Relaxed structures: LaScAl2O6

Hydrostatic pressure was applied to LaScAl2O6. The atoms and the lattice relaxed at each pressure.

LaScAl2O6 (P4/mmm), unstable to distortion according to a learned potential, relaxed in PBE (GPAW):
{"group": "P4/mmm", "cell": {"a": 3.74, "c": 7.47}, "sites": [["Al", "2g", 0, 0, 0.2585], ["La", "1c", 0.5, 0.5, 0], ["O", "1a", 0, 0, 0], ["O", "1b", 0, 0, 0.5], ["O", "4i", 0, 0.5, 0.2615], ["Sc", "1d", 0.5, 0.5, 0.5]]}

LaScAl2O6 (P4/mmm), at 5 GPa, relaxed in PBE (GPAW):
{"group": "P4/mmm", "cell": {"a": 3.711, "c": 7.407}, "sites": [["Al", "2g", 0, 0, 0.2581], ["La", "1c", 0.5, 0.5, 0], ["O", "1a", 0, 0, 0], ["O", "1b", 0, 0, 0.5], ["O", "4i", 0, 0.5, 0.2616], ["Sc", "1d", 0.5, 0.5, 0.5]]}

LaScAl2O6 (P4/mmm), at 10 GPa, relaxed in PBE (GPAW):
{"group": "P4/mmm", "cell": {"a": 3.684, "c": 7.351}, "sites": [["Al", "2g", 0, 0, 0.2578], ["La", "1c", 0.5, 0.5, 0], ["O", "1a", 0, 0, 0], ["O", "1b", 0, 0, 0.5], ["O", "4i", 0, 0.5, 0.2618], ["Sc", "1d", 0.5, 0.5, 0.5]]}

LaScAl2O6 (P4/mmm), at 20 GPa, relaxed in PBE (GPAW):
{"group": "P4/mmm", "cell": {"a": 3.638, "c": 7.253}, "sites": [["Al", "2g", 0, 0, 0.2573], ["La", "1c", 0.5, 0.5, 0], ["O", "1a", 0, 0, 0], ["O", "1b", 0, 0, 0.5], ["O", "4i", 0, 0.5, 0.2621], ["Sc", "1d", 0.5, 0.5, 0.5]]}
